Relaxed structures: Mg2ScZn

Films of Mg2ScZn with (110) faces were cut to different thicknesses. Each has the bulk's composition, and bare surfaces. The in-plane lattice was held at the bulk's, and all atoms relaxed.

Mg2ScZn (P4mm), relaxed in PBEsol:
{"group": "P4mm", "cell": {"a": 3.141, "c": 8.139}, "sites": [["Mg", "1a", 0, 0, 0.4334], ["Mg", "1b", 0.5, 0.5, 0.7144], ["Sc", "1a", 0, 0, 0.0032], ["Zn", "1b", 0.5, 0.5, 0.2186]]}

The (110) surface of Mg2ScZn (P4mm), 4.4 Å film, relaxed in r2SCAN:
8
Lattice="8.1324 0 0 0 4.4777 0 0 0 15.2216" pbc="T T F"
Mg 4.601 2.239 6.322
Sc 8.117 2.239 6.524
Mg 2.384 0 6.601
Zn 6.289 0 6.681
Zn 6.289 2.239 8.54
Mg 2.384 2.239 8.621
Sc 8.117 0 8.698
Mg 4.601 0 8.9

The (110) surface of Mg2ScZn (P4mm), 4.4 Å film, relaxed in PBEsol:
8
Lattice="8.1396 0 0 0 4.4414 0 0 0 15.2216" pbc="T T F"
Mg 4.601 2.221 6.326
Sc 8.133 2.221 6.534
Mg 2.357 0 6.592
Zn 6.32 0 6.702
Zn 6.32 2.221 8.52
Mg 2.357 2.221 8.63
Sc 8.133 0 8.688
Mg 4.601 0 8.895

The (110) surface of Mg2ScZn (P4mm), 8.9 Å film, relaxed in r2SCAN:
16
Lattice="8.1324 0 0 0 4.4777 0 0 0 19.6649" pbc="T T F"
Mg 4.665 2.239 6.328
Mg 2.366 0 6.539
Sc 8.043 2.239 6.462
Zn 6.328 0 6.55
Zn 6.318 2.239 8.635
Mg 4.613 0 8.742
Sc 8.095 0 8.718
Mg 2.354 2.239 8.686
Mg 4.613 2.239 10.923
Sc 8.095 2.239 10.947
Mg 2.354 0 10.979
Zn 6.318 0 11.03
Mg 2.366 2.239 13.126
Zn 6.328 2.239 13.115
Sc 8.043 0 13.203
Mg 4.665 0 13.337

The (110) surface of Mg2ScZn (P4mm), 8.9 Å film, relaxed in PBEsol:
16
Lattice="8.1396 0 0 0 4.4414 0 0 0 19.6649" pbc="T T F"
Mg 4.679 2.221 6.355
Mg 2.341 0 6.543
Sc 8.053 2.221 6.5
Zn 6.359 0 6.596
Mg 4.603 0 8.747
Sc 8.112 0 8.728
Mg 2.331 2.221 8.694
Zn 6.343 2.221 8.664
Mg 4.603 2.221 10.917
Sc 8.112 2.221 10.937
Mg 2.331 0 10.971
Zn 6.343 0 11.001
Mg 2.341 2.221 13.122
Zn 6.359 2.221 13.069
Sc 8.053 0 13.165
Mg 4.679 0 13.31

The (110) surface of Mg2ScZn (P4mm), 13.3 Å film, relaxed in r2SCAN:
24
Lattice="8.1324 0 0 0 4.4777 0 0 0 24.1081" pbc="T T F"
Mg 4.672 2.239 6.339
Sc 8.033 2.239 6.433
Mg 2.371 0 6.528
Zn 6.314 0 6.522
Mg 2.35 2.239 8.645
Mg 4.606 0 8.721
Sc 8.097 0 8.664
Zn 6.325 2.239 8.654
Mg 2.344 0 10.918
Mg 4.615 2.239 10.926
Sc 8.103 2.239 10.919
Zn 6.344 0 10.958
Mg 4.615 0 13.182
Sc 8.103 0 13.189
Mg 2.344 2.239 13.19
Zn 6.344 2.239 13.15
Mg 4.606 2.239 15.387
Sc 8.097 2.239 15.444
Mg 2.35 0 15.463
Zn 6.325 0 15.454
Mg 2.371 2.239 17.58
Zn 6.314 2.239 17.586
Sc 8.033 0 17.675
Mg 4.672 0 17.77

The (110) surface of Mg2ScZn (P4mm), 13.3 Å film, relaxed in PBEsol:
24
Lattice="8.1396 0 0 0 4.4414 0 0 0 24.1081" pbc="T T F"
Mg 4.679 2.221 6.372
Mg 2.344 0 6.549
Sc 8.042 2.221 6.487
Zn 6.342 0 6.58
Mg 4.597 0 8.742
Sc 8.119 0 8.695
Mg 2.329 2.221 8.674
Zn 6.353 2.221 8.697
Mg 2.324 0 10.932
Zn 6.369 0 10.948
Mg 4.618 2.221 10.939
Sc 8.115 2.221 10.931
Mg 4.618 0 13.169
Sc 8.115 0 13.177
Mg 2.324 2.221 13.176
Zn 6.369 2.221 13.16
Mg 2.329 0 15.434
Zn 6.353 0 15.411
Mg 4.597 2.221 15.366
Sc 8.119 2.221 15.413
Zn 6.342 2.221 17.528
Sc 8.042 0 17.621
Mg 2.344 2.221 17.559
Mg 4.679 0 17.736

The (110) surface of Mg2ScZn (P4mm), 17.8 Å film, relaxed in r2SCAN:
32
Lattice="8.1324 0 0 0 4.4777 0 0 0 28.5513" pbc="T T F"
Mg 4.667 2.239 6.329
Sc 8.037 2.239 6.434
Mg 2.372 0 6.521
Zn 6.304 0 6.508
Mg 2.35 2.239 8.63
Zn 6.323 2.239 8.649
Mg 4.601 0 8.704
Sc 8.1 0 8.651
Mg 2.346 0 10.893
Zn 6.34 0 10.932
Mg 4.613 2.239 10.914
Sc 8.105 2.239 10.9
Mg 4.607 0 13.159
Sc 8.115 0 13.155
Mg 2.345 2.239 13.151
Zn 6.342 2.239 13.153
Mg 2.345 0 15.4
Zn 6.342 0 15.398
Mg 4.607 2.239 15.392
Sc 8.115 2.239 15.397
Mg 4.613 0 17.638
Zn 6.34 2.239 17.619
Sc 8.105 0 17.651
Mg 2.346 2.239 17.659
Mg 4.601 2.239 19.848
Mg 2.35 0 19.921
Zn 6.323 0 19.903
Sc 8.1 2.239 19.9
Mg 2.372 2.239 22.03
Zn 6.304 2.239 22.044
Sc 8.037 0 22.117
Mg 4.667 0 22.223

The (110) surface of Mg2ScZn (P4mm), 17.8 Å film, relaxed in PBEsol:
32
Lattice="8.1396 0 0 0 4.4414 0 0 0 28.5513" pbc="T T F"
Mg 4.676 2.221 6.377
Sc 8.048 2.221 6.509
Mg 2.346 0 6.561
Zn 6.336 0 6.585
Mg 4.594 0 8.744
Sc 8.12 0 8.704
Mg 2.329 2.221 8.678
Zn 6.348 2.221 8.706
Mg 2.325 0 10.927
Zn 6.362 0 10.949
Mg 4.614 2.221 10.944
Sc 8.115 2.221 10.93
Mg 4.611 0 13.166
Sc 8.126 0 13.164
Mg 2.323 2.221 13.164
Zn 6.368 2.221 13.173
Mg 2.323 0 15.387
Zn 6.368 0 15.378
Mg 4.611 2.221 15.386
Sc 8.126 2.221 15.388
Mg 4.614 0 17.607
Sc 8.115 0 17.622
Mg 2.325 2.221 17.625
Zn 6.362 2.221 17.602
Zn 6.348 0 19.845
Mg 4.594 2.221 19.807
Sc 8.12 2.221 19.847
Mg 2.329 0 19.874
Sc 8.048 0 22.042
Mg 2.346 2.221 21.991
Zn 6.336 2.221 21.967
Mg 4.676 0 22.175
